Relaxed structures: RuCoNiSi6

Biaxial strain was applied to RuCoNiSi6 in the (0001) plane. Positive strain is tensile. The atoms and the rest of the lattice relaxed, so that the only stress is the imposed one.

RuCoNiSi6 (P3m1), unstable to distortion according to a learned potential, relaxed in PBE:
{"group": "P3m1", "cell": {"a": 3.838, "c": 9.7}, "sites": [["Co", "1a", 0, 0, 0.3422], ["Ni", "1c", "2/3", "1/3", 0.6587], ["Ru", "1b", "1/3", "2/3", 0.9977], ["Si", "1a", 0, 0, 0.1069], ["Si", "1a", 0, 0, 0.5772], ["Si", "1b", "1/3", "2/3", 0.2583], ["Si", "1b", "1/3", "2/3", 0.7436], ["Si", "1c", "2/3", "1/3", 0.414], ["Si", "1c", "2/3", "1/3", 0.9014]]}

RuCoNiSi6 (P3m1), -1.5% biaxial strain in the (0001) plane, relaxed in PBE:
{"group": "P3m1", "cell": {"a": 3.781, "c": 9.878}, "sites": [["Co", "1a", 0, 0, 0.3418], ["Ni", "1c", "2/3", "1/3", 0.6591], ["Ru", "1b", "1/3", "2/3", 0.9978], ["Si", "1a", 0, 0, 0.1114], ["Si", "1a", 0, 0, 0.5731], ["Si", "1b", "1/3", "2/3", 0.2564], ["Si", "1b", "1/3", "2/3", 0.7461], ["Si", "1c", "2/3", "1/3", 0.4181], ["Si", "1c", "2/3", "1/3", 0.8961]]}

RuCoNiSi6 (P3m1), -0.75% biaxial strain in the (0001) plane, relaxed in PBE:
{"group": "P3m1", "cell": {"a": 3.81, "c": 9.784}, "sites": [["Co", "1a", 0, 0, 0.342], ["Ni", "1c", "2/3", "1/3", 0.6589], ["Ru", "1b", "1/3", "2/3", 0.9978], ["Si", "1a", 0, 0, 0.109], ["Si", "1a", 0, 0, 0.5752], ["Si", "1b", "1/3", "2/3", 0.2574], ["Si", "1b", "1/3", "2/3", 0.7448], ["Si", "1c", "2/3", "1/3", 0.4161], ["Si", "1c", "2/3", "1/3", 0.8988]]}

RuCoNiSi6 (P3m1), +0.75% biaxial strain in the (0001) plane, relaxed in PBE:
{"group": "P3m1", "cell": {"a": 3.867, "c": 9.635}, "sites": [["Co", "1a", 0, 0, 0.3423], ["Ni", "1c", "2/3", "1/3", 0.6586], ["Ru", "1b", "1/3", "2/3", 0.9976], ["Si", "1a", 0, 0, 0.1049], ["Si", "1a", 0, 0, 0.579], ["Si", "1b", "1/3", "2/3", 0.2588], ["Si", "1b", "1/3", "2/3", 0.7426], ["Si", "1c", "2/3", "1/3", 0.4122], ["Si", "1c", "2/3", "1/3", 0.904]]}

RuCoNiSi6 (P3m1), +1.5% biaxial strain in the (0001) plane, relaxed in PBE:
{"group": "P3m1", "cell": {"a": 3.896, "c": 9.576}, "sites": [["Co", "1a", 0, 0, 0.3424], ["Ni", "1c", "2/3", "1/3", 0.6586], ["Ru", "1b", "1/3", "2/3", 0.9974], ["Si", "1a", 0, 0, 0.1031], ["Si", "1a", 0, 0, 0.5805], ["Si", "1b", "1/3", "2/3", 0.2593], ["Si", "1b", "1/3", "2/3", 0.7417], ["Si", "1c", "2/3", "1/3", 0.4105], ["Si", "1c", "2/3", "1/3", 0.9065]]}

RuCoNiSi6 (P3m1), +1.5% biaxial strain in the (0001) plane, other dimensions held, relaxed in PBE:
{"group": "P3m1", "cell": {"a": 3.896, "c": 9.701}, "sites": [["Co", "1a", 0, 0, 0.3422], ["Ni", "1c", "2/3", "1/3", 0.6587], ["Ru", "1b", "1/3", "2/3", 0.9974], ["Si", "1a", 0, 0, 0.1048], ["Si", "1a", 0, 0, 0.579], ["Si", "1b", "1/3", "2/3", 0.2584], ["Si", "1b", "1/3", "2/3", 0.7428], ["Si", "1c", "2/3", "1/3", 0.4119], ["Si", "1c", "2/3", "1/3", 0.9047]]}
